Relaxed structures: In2SeS

The S and Se atoms of In2SeS were arranged in different patterns on the sites that they share. All patterns used one cell of 16 atoms with 8 of these sites, and the atoms and the lattice relaxed.

In2SeS (Cm), Cm order with 39% unlike pairs, relaxed in PBE+D3(BJ) (VASP):
{"group": "Cm", "cell": {"a": 16.551, "b": 3.959, "c": 13.708, "beta": 97.95}, "sites": [["In", "2a", 0.002, 0, 0.4961], ["In", "2a", 0.0022, 0.5, 0.7544], ["In", "2a", 0.0029, 0.5, 0.2482], ["In", "2a", 0.0029, 0, 0.0031], ["In", "2a", 0.3317, 0, 0.7242], ["In", "2a", 0.3319, 0.5, 0.9761], ["In", "2a", 0.3321, 0.5, 0.4687], ["In", "2a", 0.3321, 0, 0.2189], ["S", "2a", 0.0721, 0, 0.8487], ["S", "2a", 0.0728, 0, 0.3422], ["S", "2a", 0.0744, 0.5, 0.0953], ["S", "2a", 0.2605, 0, 0.0434], ["Se", "2a", 0.0807, 0.5, 0.5972], ["Se", "2a", 0.2508, 0.5, 0.2882], ["Se", "2a", 0.2513, 0.5, 0.7956], ["Se", "2a", 0.2534, 0, 0.5419]]}

In2SeS (Cm), Cm order with 67% unlike pairs, relaxed in PBE+D3(BJ) (VASP):
{"group": "Cm", "cell": {"a": 16.535, "b": 3.96, "c": 6.846, "beta": 97.33}, "sites": [["In", "2a", 0.0017, 0.5, 0.4942], ["In", "2a", 0.002, 0, 0.9983], ["In", "2a", 0.1722, 0.5, 0.5514], ["In", "2a", 0.1723, 0, 0.0459], ["S", "2a", 0.2422, 0.5, 0.9042], ["S", "2a", 0.4323, 0.5, 0.3078], ["Se", "2a", 0.2529, 0, 0.4067], ["Se", "2a", 0.4208, 0, 0.8053]]}

In2SeS (Cm), Cm order with 50% unlike pairs, relaxed in PBE+D3(BJ) (VASP):
{"group": "Cm", "cell": {"a": 16.561, "b": 3.959, "c": 13.701, "beta": 97.85}, "sites": [["In", "2a", 0.3267, 0.5, 0.9773], ["In", "2a", 0.328, 0.5, 0.476], ["In", "2a", 0.328, 0, 0.7242], ["In", "2a", 0.3284, 0, 0.2211], ["In", "2a", 0.4976, 0.5, 0.004], ["In", "2a", 0.4982, 0.5, 0.5031], ["In", "2a", 0.4983, 0, 0.2476], ["In", "2a", 0.4984, 0, 0.7566], ["S", "2a", 0.0678, 0, 0.8508], ["S", "2a", 0.0697, 0.5, 0.0946], ["S", "2a", 0.2556, 0, 0.0458], ["S", "2a", 0.2585, 0, 0.5468], ["Se", "2a", 0.0775, 0, 0.347], ["Se", "2a", 0.0787, 0.5, 0.6018], ["Se", "2a", 0.2473, 0.5, 0.7955], ["Se", "2a", 0.2489, 0.5, 0.294]]}
